Relaxed structures: Ti2CoNiSi8

In Ti2CoNiSi8, one Ti atom in 4 was replaced by Sc, Mn or Zr. All runs used one cell of 24 atoms, in which the atoms and the lattice relaxed.

Sc substituting for Ti in Ti2CoNiSi8 (Cmmm), 1 in 4, relaxed in PBE:
{"group": "P2/m", "cell": {"a": 7.184, "b": 7.155, "c": 7.898, "beta": 117.01}, "sites": [["Co", "2j", 0.5, 0.2576, 0], ["Ni", "2i", 0, 0.256, 0], ["Sc", "1g", 0.5, 0, 0.5], ["Si", "2m", 0.1036, 0, 0.2124], ["Si", "2m", 0.3951, 0, 0.795], ["Si", "2n", 0.1135, 0.5, 0.2267], ["Si", "2n", 0.3887, 0.5, 0.7774], ["Si", "4o", 0.144, 0.2511, 0.7817], ["Si", "4o", 0.3588, 0.2542, 0.2127], ["Ti", "1c", 0, 0, 0.5], ["Ti", "1f", 0, 0.5, 0.5], ["Ti", "1h", 0.5, 0.5, 0.5]]}

Mn substituting for Ti in Ti2CoNiSi8 (Cmmm), 1 in 4, spin-polarized, relaxed in PBE:
{"group": "P2/m", "cell": {"a": 7.136, "b": 7.132, "c": 7.686, "beta": 117.62}, "sites": [["Co", "2j", 0.5, 0.2429, 0], ["Mn", "1c", 0, 0, 0.5], ["Ni", "2i", 0, 0.2436, 0], ["Si", "2m", 0.112, 0, 0.2339], ["Si", "2m", 0.3824, 0, 0.7716], ["Si", "2n", 0.1084, 0.5, 0.2179], ["Si", "2n", 0.3934, 0.5, 0.788], ["Si", "4o", 0.1406, 0.2457, 0.7751], ["Si", "4o", 0.3632, 0.2481, 0.2212], ["Ti", "1f", 0, 0.5, 0.5], ["Ti", "1g", 0.5, 0, 0.5], ["Ti", "1h", 0.5, 0.5, 0.5]]}

Zr substituting for Ti in Ti2CoNiSi8 (Cmmm), 1 in 4, relaxed in PBE:
{"group": "P2/m", "cell": {"a": 7.155, "b": 7.157, "c": 7.908, "beta": 116.88}, "sites": [["Co", "2j", 0.5, 0.2569, 0], ["Ni", "2i", 0, 0.2555, 0], ["Si", "2m", 0.1012, 0, 0.2114], ["Si", "2m", 0.395, 0, 0.7958], ["Si", "2n", 0.1123, 0.5, 0.2256], ["Si", "2n", 0.3887, 0.5, 0.7787], ["Si", "4o", 0.1438, 0.2512, 0.7811], ["Si", "4o", 0.3591, 0.2553, 0.2127], ["Ti", "1c", 0, 0, 0.5], ["Ti", "1f", 0, 0.5, 0.5], ["Ti", "1h", 0.5, 0.5, 0.5], ["Zr", "1g", 0.5, 0, 0.5]]}
